Monoclinic Ru2FeNi from first principles

The starting structure is that of RuIr (R-3m), with Ir replaced by equal parts of Fe and Ni in one ordered arrangement.

How was it computed?
Structure relaxed by PBEsol in the program VASP. Relaxed separately: the machine-learned potential MACE-MPA-0.

Computing times, on virtual CPUs of a shared server
Method | k-points | One run
PBEsol (VASP) | 14×14×8 | 3.7 min on 12 CPUs
MACE-MPA-0 | n/a | under 1 s on 1 CPU
One run is the wall time to compute the 4-atom cell from scratch, at fixed geometry with those k-points, plus any analysis of its bands, orbitals and charges, which differs between methods.

The density of states is a broadened average over interpolated bands, and can be 20% or more from the value at the Fermi level itself. The Fermi velocity is from interpolated bands, which at times puts it 10 to 20% too low. The spins were started parallel, and another order may lie lower.

Where are the atoms?
data_Ru2FeNi
_symmetry_space_group_name_H-M 'C2/m'
_symmetry_Int_Tables_number 12
_cell_length_a 8.425
_cell_length_b 2.592
_cell_length_c 4.52
_cell_angle_alpha 90
_cell_angle_beta 100.25
_cell_angle_gamma 90
loop_
_atom_site_label
_atom_site_fract_x
_atom_site_fract_y
_atom_site_fract_z
Fe1 0 0.5 0.5
Ni1 0 0 0
Ru1 0.2475 0 0.75

What does the calculation predict?
Property | PBEsol | MACE-MPA-0
Formation energy (eV/atom) | 0.149 | 0.143
Spin moment per atom (μB) | 0.52 | n/a
Volume per atom (Å³) | 12.14 | 12.81
Bulk modulus (GPa) | n/a | 215
Density of states at E_F (states/eV per atom) | 1.18 | n/a
Mean Fermi velocity (10⁵ m/s) | 3.5 | n/a

It has no band gap in PBEsol, and the states at the Fermi level are mainly Ru d, Fe d and Ni d.

What is known of its stability?
At 0 K, MACE-MPA-0 finds no imaginary vibration in a supercell of 32 atoms. In PBEsol it is unstable against its elements.